Relaxed structures: InGaSb2

In InGaSb2, a fraction x of the In atoms was replaced by Al. Every composition used one cell of 16 atoms with 4 of these sites, and the atoms and the lattice relaxed.

InGaSb2 (Cm), relaxed in PBEsol (VASP):
{"group": "Cm", "cell": {"a": 14.675, "b": 8.901, "c": 10.652, "beta": 133.47}, "sites": [["Ga", "2a", 0.173, 0.5, 0.3325], ["Ga", "2a", 0.2477, 0.5, 0.9965], ["Ga", "4b", 0.4208, 0.2519, 0.8364], ["In", "2a", 0.1632, 0, 0.3303], ["In", "2a", 0.2554, 0, 0.9959], ["In", "4b", 0.0052, 0.2516, 0.5026], ["Sb", "2a", 0.35, 0.5, 0.3215], ["Sb", "2a", 0.3523, 0, 0.3282], ["Sb", "2a", 0.427, 0.5, 0.9871], ["Sb", "2a", 0.4489, 0, 0.0005], ["Sb", "4b", 0.1044, 0.2567, 0.8398], ["Sb", "4b", 0.1999, 0.2607, 0.5083]]}

AlInGa2Sb4 (Cm), relaxed in PBEsol (VASP):
{"group": "Cm", "cell": {"a": 14.468, "b": 8.766, "c": 10.512, "beta": 133.48}, "sites": [["Al", "2a", 0.1665, 0, 0.3303], ["Al", "2a", 0.2529, 0, 0.9987], ["Ga", "2a", 0.1679, 0.5, 0.3291], ["Ga", "2a", 0.2517, 0.5, 0.9982], ["Ga", "4b", 0.4215, 0.2505, 0.8375], ["In", "4b", 0.005, 0.2507, 0.5017], ["Sb", "2a", 0.345, 0, 0.3192], ["Sb", "2a", 0.3462, 0.5, 0.3191], ["Sb", "2a", 0.4367, 0.5, 0.9985], ["Sb", "2a", 0.4392, 0, 0.9995], ["Sb", "4b", 0.1097, 0.2506, 0.845], ["Sb", "4b", 0.1997, 0.2518, 0.5029]]}
